CrSbCo2O6 (Cmcm)

The starting structure is that of Mg2BiVO6 (Cmcm), with V replaced by Cr, Bi replaced by Sb, and Mg replaced by Co.

VASP relaxed the atoms and the lattice in PBE+U, with PBE PAW potentials (O, Cr_pv, Co, Sb), a 520 eV cutoff, Gaussian smearing of 0.05 eV, U = 3.7 eV on Cr d, U = 3.32 eV on Co d and 4×4×4 k-points along the computed cell's own vectors. r2SCAN was run once at that geometry, with no U, from the same starting spins. Its potential for Cr has the 3p shell in the core. The spins are collinear and spin–orbit coupling is left out, so no moment has an orbital part. An atom's moment is the part within a sphere round it, so the atoms' moments needn't add up to the cell's. In a test, such moments on V to Ni lay typically 0.2 to 0.4 μB from measured ordered moments. In a test, a search of spin orders like the one below ended with antiparallel spins for three in four known antiferromagnets, and with parallel ones for seven in eight ferromagnets.

Computing times, on virtual CPUs of a shared server
Method | k-points | Work | Runs | Total CPU time
PBE+U (VASP) | 4×4×4 | 1 cell of 20 atoms, relaxed | 20 | 8.6 h
r2SCAN (VASP) | 4×4×4 | 1 cell of 20 atoms, fixed geometry | 1 | 43 min
A total includes any relaxation, mostly from another method's geometry, and further runs for band edges, spin states, other properties or references, whose cells and meshes can differ.

The PBE+U formation energy is against the pure elements, each relaxed by the same method but with no U on Cr or Co. It includes the fitted corrections of Wang et al. (2021) that the Materials Project uses: −0.687 eV for each O, −1.999 eV for each Cr and −1.638 eV for each Co. In a test on known compounds, such values lay typically 0.05 eV per atom from measured enthalpies, and over 0.18 in one case of ten. It doesn't show whether the crystal is stable against other compounds.

Net spin moment of the 20-atom cell: PBE+U gives 10.00 μB, r2SCAN gives 10.00 μB
Formation energy: PBE+U gives −1.565 eV/atom
Volume: PBE+U gives 13.58 Å³ per atom

In PBE+U the state given has antiparallel spins that don't cancel, and a gap at the computed k-points. Its spins started with sizes of 4 μB on Cr and 4 μB on Co. The crystal was first relaxed from a start with parallel spins, and two other patterns of signs were then tried at that geometry. The lower lay 92 meV per atom of Co or Cr below the first state, so it was relaxed in its turn and is the one given. The first had parallel spins, with a net moment of 14.00 μB for this cell. An order that wasn't tried may lie lower. The same was done from low starting moments on Co, which ended 149 meV per atom higher, with up to 0.9 μB on Co. The relaxation kept the symmetry of the atoms and their starting spins. Any distortions of under 0.02 Å were then averaged out.

The crystal is orthorhombic, Cmcm (No. 63), with a = 7.995 Å, b = 12.650 Å, c = 5.370 Å. These and the sites are of the conventional cell, and the computed one has 20 atoms.

Element | Site | Position | Spin moment in PBE+U (μB) | Spin moment in r2SCAN (μB)
O | 8g | 0.3299, 0.2811, 1/4 | 0.07 | 0.12
O | 8f | 0, 0.3811, 0.0109 | 0.08 | 0.10
O | 8e | 0.1614, 0, 0 | 0.05 | 0.07
Cr | 4c | 0, 0.7012, 1/4 | −0.92 | −0.93
Co | 8g | 0.1932, 0.4066, 1/4 | 2.70 | 2.64
Sb | 4c | 0, 0.0828, 1/4 | 0.00 | 0.00